Relaxed structures: RbKCl2

A uniaxial stress strained RbKCl2 along [100]. Positive strain is tensile. Indices refer to the conventional cell of the ordered crystal (P4/mmm). On the cubic axes of the simpler crystal in which K and Rb aren't told apart, [100] is of the type <110>. The atoms and the rest of the lattice relaxed, so that the only stress is the imposed one.

RbKCl2 (P4/mmm), relaxed in PBE:
{"group": "P4/mmm", "cell": {"a": 4.635, "c": 6.554}, "sites": [["Cl", "1b", 0, 0, 0.5], ["Cl", "1c", 0.5, 0.5, 0], ["K", "1a", 0, 0, 0], ["Rb", "1d", 0.5, 0.5, 0.5]]}

RbKCl2 (P4/mmm), +0.5% uniaxial strain along [100], relaxed in PBE:
{"group": "Pmmm", "cell": {"a": 4.623, "b": 4.659, "c": 6.552}, "sites": [["Cl", "1c", 0, 0, 0.5], ["Cl", "1f", 0.5, 0.5, 0], ["K", "1a", 0, 0, 0], ["Rb", "1h", 0.5, 0.5, 0.5]]}

RbKCl2 (P4/mmm), +1% uniaxial strain along [100], relaxed in PBE:
{"group": "Pmmm", "cell": {"a": 4.611, "b": 4.682, "c": 6.549}, "sites": [["Cl", "1c", 0, 0, 0.5], ["Cl", "1f", 0.5, 0.5, 0], ["K", "1a", 0, 0, 0], ["Rb", "1h", 0.5, 0.5, 0.5]]}

RbKCl2 (P4/mmm), +1.5% uniaxial strain along [100], relaxed in PBE:
{"group": "Pmmm", "cell": {"a": 4.6, "b": 4.705, "c": 6.546}, "sites": [["Cl", "1c", 0, 0, 0.5], ["Cl", "1f", 0.5, 0.5, 0], ["K", "1a", 0, 0, 0], ["Rb", "1h", 0.5, 0.5, 0.5]]}

RbKCl2 (P4/mmm), +1.5% uniaxial strain along [100], other dimensions held, relaxed in PBE:
{"group": "Pmmm", "cell": {"a": 4.635, "b": 4.705, "c": 6.554}, "sites": [["Cl", "1c", 0, 0, 0.5], ["Cl", "1f", 0.5, 0.5, 0], ["K", "1a", 0, 0, 0], ["Rb", "1h", 0.5, 0.5, 0.5]]}
